Hf2Te3S3 (Pm)

The starting structure is that of HfTe3 (P2_1/m), with 1/2 of the Te replaced by S in one ordered arrangement.

How was it computed?
We optimised the atoms and lattice with plane-wave PBE+D3(BJ), keeping the symmetry.

Computing times, on virtual CPUs of a shared Intel Xeon (Granite Rapids) server
Method | k-points | One run
PBE+D3(BJ) | 8×11×4 | 3.4 min on 2 CPUs
r2SCAN+D3(BJ)-ATM | 8×11×4 | 4.7 min on 1 CPU
One run is the wall time to compute the 8-atom cell from scratch, at fixed geometry with those k-points, plus any analysis of its bands, orbitals and charges, which differs between methods.

The density of states is a broadened average over interpolated bands, and can be 20% or more from the value at the Fermi level itself. The formation energy's elemental references include the S8 molecule.

Where are the atoms?
The crystal is monoclinic (Pm). Its primitive cell in fractional coordinates:
a, b, c = 5.353, 3.7, 9.619 Å; α, β, γ = 90°, 95.08°, 90°
S 0.5396 0 0.3086
S 0.7626 0.5 0.0439
S 0.9249 0.5 0.6952
Te 0.4592 0.5 0.6434
Te 0.2488 0 0.9442
Te 0.0405 0 0.3492
Hf 0.2916 0.5 0.1729
Hf 0.7329 0 0.8427

What does the calculation predict?
Property | PBE+D3(BJ)
Formation energy (eV/atom) | −0.954
Volume per atom (Å³) | 23.72
Density of states at E_F (states/eV per atom) | 0.17

It has no band gap in PBE+D3(BJ).